Relaxed structures: SnIn4Te7

In SnIn4Te7, every Te atom was replaced by S or Se. Each began in the structure of SnIn4Te7, and the atoms and the lattice relaxed within its symmetry.

SnIn4Te7 (P-3m1), relaxed in rev-vdW-DF2 (VASP):
{"group": "P-3m1", "cell": {"a": 4.332, "c": 23.115}, "sites": [["In", "2d", "1/3", "2/3", 0.1675], ["In", "2d", "1/3", "2/3", 0.4162], ["Sn", "1a", 0, 0, 0], ["Te", "1b", 0, 0, 0.5], ["Te", "2c", 0, 0, 0.2317], ["Te", "2d", "1/3", "2/3", 0.6495], ["Te", "2d", "1/3", "2/3", 0.9192]]}

SnIn4S7 (P-3m1), relaxed in rev-vdW-DF2 (VASP):
{"group": "P-3m1", "cell": {"a": 3.866, "c": 21.159}, "sites": [["In", "2d", "1/3", "2/3", 0.1678], ["In", "2d", "1/3", "2/3", 0.416], ["S", "1b", 0, 0, 0.5], ["S", "2c", 0, 0, 0.2253], ["S", "2d", "1/3", "2/3", 0.6417], ["S", "2d", "1/3", "2/3", 0.9161], ["Sn", "1a", 0, 0, 0]]}

SnIn4Se7 (P-3m1), relaxed in r2SCAN+rVV10 (VASP):
{"group": "P-3m1", "cell": {"a": 4.002, "c": 22.261}, "sites": [["In", "2d", "1/3", "2/3", 0.165], ["In", "2d", "1/3", "2/3", 0.4171], ["Se", "1b", 0, 0, 0.5], ["Se", "2c", 0, 0, 0.2236], ["Se", "2d", "1/3", "2/3", 0.6421], ["Se", "2d", "1/3", "2/3", 0.9184], ["Sn", "1a", 0, 0, 0]]}
